Relaxed structures: In2Si2O7

In In2Si2O7, one In atom in 6 was replaced by V or Ru. All runs used one cell of 33 atoms, in which the atoms and the lattice relaxed.

V substituting for In in In2Si2O7 (C2/m), 1 in 6, spin-polarized, relaxed in HSE06:
{"group": "C2", "cell": {"a": 12.592, "b": 8.585, "c": 7.18, "beta": 93.79}, "sites": [["In", "2b", 0, 0.9736, 0.5], ["In", "4c", 0.1633, 0.4724, 0.1722], ["In", "4c", 0.1655, 0.8574, 0.1616], ["O", "2a", 0, 0.164, 0], ["O", "4c", 0.0015, 0.5076, 0.712], ["O", "4c", 0.0061, 0.82, 0.2706], ["O", "4c", 0.0549, 0.1724, 0.6646], ["O", "4c", 0.1073, 0.6602, 0.9988], ["O", "4c", 0.1503, 0.3225, 0.4046], ["O", "4c", 0.1615, 0.01, 0.3948], ["O", "4c", 0.1716, 0.0089, 0.9308], ["O", "4c", 0.1727, 0.3214, 0.9414], ["O", "4c", 0.174, 0.6858, 0.6739], ["O", "4c", 0.2248, 0.6663, 0.334], ["Si", "4c", 0.0656, 0.6647, 0.7791], ["Si", "4c", 0.1036, 0.1669, 0.8805], ["Si", "4c", 0.2256, 0.1696, 0.4518], ["V", "2b", 0, 0.3502, 0.5]]}

V substituting for In in In2Si2O7 (C2/m), 1 in 6, spin-polarized, relaxed in PBEsol:
{"group": "C2", "cell": {"a": 12.571, "b": 8.594, "c": 7.198, "beta": 93.66}, "sites": [["In", "2b", 0, 0.972, 0.5], ["In", "4c", 0.1631, 0.4712, 0.1727], ["In", "4c", 0.1654, 0.8581, 0.1607], ["O", "2a", 0, 0.1635, 0], ["O", "4c", 0.0015, 0.5062, 0.7106], ["O", "4c", 0.0066, 0.821, 0.2685], ["O", "4c", 0.0542, 0.173, 0.6622], ["O", "4c", 0.107, 0.6592, 0], ["O", "4c", 0.1491, 0.3237, 0.4068], ["O", "4c", 0.1619, 0.0085, 0.3961], ["O", "4c", 0.1716, 0.0072, 0.9278], ["O", "4c", 0.1727, 0.3228, 0.9393], ["O", "4c", 0.1743, 0.6887, 0.674], ["O", "4c", 0.2256, 0.6664, 0.3318], ["Si", "4c", 0.0653, 0.6642, 0.7797], ["Si", "4c", 0.1038, 0.1669, 0.8784], ["Si", "4c", 0.2252, 0.1698, 0.4532], ["V", "2b", 0, 0.3502, 0.5]]}

V substituting for In in In2Si2O7 (C2/m), 1 in 6, spin-polarized, relaxed in r2SCAN:
{"group": "C2", "cell": {"a": 12.586, "b": 8.575, "c": 7.201, "beta": 93.96}, "sites": [["In", "2b", 0, 0.9728, 0.5], ["In", "4c", 0.1631, 0.4715, 0.1724], ["In", "4c", 0.1656, 0.8581, 0.1614], ["O", "2a", 0, 0.1632, 0], ["O", "4c", 0.0016, 0.5073, 0.7127], ["O", "4c", 0.0062, 0.8205, 0.2693], ["O", "4c", 0.0544, 0.1722, 0.6647], ["O", "4c", 0.1077, 0.6601, 0.9988], ["O", "4c", 0.1505, 0.3229, 0.4061], ["O", "4c", 0.1619, 0.0097, 0.3958], ["O", "4c", 0.1716, 0.0083, 0.9292], ["O", "4c", 0.1724, 0.3216, 0.9402], ["O", "4c", 0.174, 0.6869, 0.6742], ["O", "4c", 0.2242, 0.6663, 0.3341], ["Si", "4c", 0.0658, 0.6648, 0.7797], ["Si", "4c", 0.1032, 0.1666, 0.88], ["Si", "4c", 0.2262, 0.1697, 0.4522], ["V", "2b", 0, 0.3508, 0.5]]}

V substituting for In in In2Si2O7 (C2/m), 1 in 6, spin-polarized, relaxed in r2SCAN+rVV10:
{"group": "C2", "cell": {"a": 12.548, "b": 8.544, "c": 7.195, "beta": 93.98}, "sites": [["In", "2b", 0, 0.972, 0.5], ["In", "4c", 0.163, 0.4708, 0.1726], ["In", "4c", 0.1657, 0.8587, 0.1613], ["O", "2a", 0, 0.1622, 0], ["O", "4c", 0.0017, 0.507, 0.713], ["O", "4c", 0.0062, 0.8213, 0.2682], ["O", "4c", 0.0541, 0.172, 0.6642], ["O", "4c", 0.1077, 0.6599, 0.9995], ["O", "4c", 0.1503, 0.3235, 0.4071], ["O", "4c", 0.1622, 0.0091, 0.3965], ["O", "4c", 0.1719, 0.0075, 0.9281], ["O", "4c", 0.1723, 0.322, 0.9395], ["O", "4c", 0.1743, 0.6882, 0.675], ["O", "4c", 0.2238, 0.6663, 0.3338], ["Si", "4c", 0.0659, 0.665, 0.7805], ["Si", "4c", 0.1032, 0.1663, 0.8793], ["Si", "4c", 0.2263, 0.1699, 0.4527], ["V", "2b", 0, 0.3511, 0.5]]}

Ru substituting for In in In2Si2O7 (C2/m), 1 in 6, spin-polarized, relaxed in HSE06:
{"group": "C2", "cell": {"a": 12.554, "b": 8.614, "c": 7.208, "beta": 93.88}, "sites": [["In", "2b", 0, 0.9694, 0.5], ["In", "4c", 0.1617, 0.4735, 0.1708], ["In", "4c", 0.1665, 0.8582, 0.1622], ["O", "2a", 0, 0.1657, 0], ["O", "4c", 0.0029, 0.5076, 0.718], ["O", "4c", 0.0068, 0.8193, 0.2702], ["O", "4c", 0.0525, 0.1663, 0.6668], ["O", "4c", 0.1085, 0.6625, 0.9985], ["O", "4c", 0.1508, 0.3234, 0.4042], ["O", "4c", 0.1621, 0.0105, 0.3945], ["O", "4c", 0.1721, 0.0097, 0.9319], ["O", "4c", 0.1722, 0.3219, 0.9404], ["O", "4c", 0.1738, 0.6887, 0.6726], ["O", "4c", 0.2255, 0.6662, 0.3337], ["Ru", "2b", 0, 0.3453, 0.5], ["Si", "4c", 0.0662, 0.6657, 0.7799], ["Si", "4c", 0.1036, 0.1668, 0.8813], ["Si", "4c", 0.2258, 0.1695, 0.4523]]}

Ru substituting for In in In2Si2O7 (C2/m), 1 in 6, spin-polarized, relaxed in PBEsol:
{"group": "C2", "cell": {"a": 12.532, "b": 8.623, "c": 7.229, "beta": 93.82}, "sites": [["In", "2b", 0, 0.9674, 0.5], ["In", "4c", 0.1618, 0.4723, 0.171], ["In", "4c", 0.1663, 0.8589, 0.1614], ["O", "2a", 0, 0.1665, 0], ["O", "4c", 0.0029, 0.5057, 0.7167], ["O", "4c", 0.0074, 0.82, 0.268], ["O", "4c", 0.0512, 0.1668, 0.6646], ["O", "4c", 0.1083, 0.6615, 0.9994], ["O", "4c", 0.1501, 0.3249, 0.4065], ["O", "4c", 0.1625, 0.0091, 0.3956], ["O", "4c", 0.1717, 0.0081, 0.9291], ["O", "4c", 0.1724, 0.3234, 0.938], ["O", "4c", 0.1738, 0.6915, 0.6719], ["O", "4c", 0.2267, 0.6664, 0.3313], ["Ru", "2b", 0, 0.3454, 0.5], ["Si", "4c", 0.066, 0.665, 0.7803], ["Si", "4c", 0.1038, 0.1671, 0.8793], ["Si", "4c", 0.2254, 0.1697, 0.4537]]}

Ru substituting for In in In2Si2O7 (C2/m), 1 in 6, spin-polarized, relaxed in r2SCAN:
{"group": "C2", "cell": {"a": 12.549, "b": 8.609, "c": 7.232, "beta": 94.11}, "sites": [["In", "2b", 0, 0.9685, 0.5], ["In", "4c", 0.1618, 0.4727, 0.1706], ["In", "4c", 0.1666, 0.8589, 0.1623], ["O", "2a", 0, 0.1662, 0], ["O", "4c", 0.0023, 0.5075, 0.7195], ["O", "4c", 0.0069, 0.82, 0.2686], ["O", "4c", 0.0519, 0.1658, 0.6669], ["O", "4c", 0.109, 0.6626, 0.9984], ["O", "4c", 0.1515, 0.3234, 0.4048], ["O", "4c", 0.1626, 0.01, 0.3956], ["O", "4c", 0.1719, 0.0094, 0.9309], ["O", "4c", 0.1721, 0.3223, 0.9386], ["O", "4c", 0.1732, 0.6887, 0.6719], ["O", "4c", 0.2252, 0.6662, 0.3336], ["Ru", "2b", 0, 0.346, 0.5], ["Si", "4c", 0.0663, 0.6658, 0.7806], ["Si", "4c", 0.1033, 0.1668, 0.881], ["Si", "4c", 0.2266, 0.1693, 0.4527]]}

Ru substituting for In in In2Si2O7 (C2/m), 1 in 6, spin-polarized, relaxed in r2SCAN+rVV10:
{"group": "C2", "cell": {"a": 12.511, "b": 8.577, "c": 7.227, "beta": 94.15}, "sites": [["In", "2b", 0, 0.9676, 0.5], ["In", "4c", 0.1618, 0.4719, 0.1707], ["In", "4c", 0.1666, 0.8595, 0.1623], ["O", "2a", 0, 0.1655, 0], ["O", "4c", 0.0025, 0.5071, 0.72], ["O", "4c", 0.0069, 0.8207, 0.2676], ["O", "4c", 0.0516, 0.1656, 0.6666], ["O", "4c", 0.1091, 0.6625, 0.9991], ["O", "4c", 0.1515, 0.3241, 0.4057], ["O", "4c", 0.1628, 0.0094, 0.3964], ["O", "4c", 0.1719, 0.3228, 0.9378], ["O", "4c", 0.172, 0.0087, 0.9298], ["O", "4c", 0.1734, 0.6898, 0.6725], ["O", "4c", 0.2248, 0.6662, 0.3333], ["Ru", "2b", 0, 0.3463, 0.5], ["Si", "4c", 0.0663, 0.6659, 0.7813], ["Si", "4c", 0.1032, 0.1666, 0.8803], ["Si", "4c", 0.2268, 0.1694, 0.4532]]}
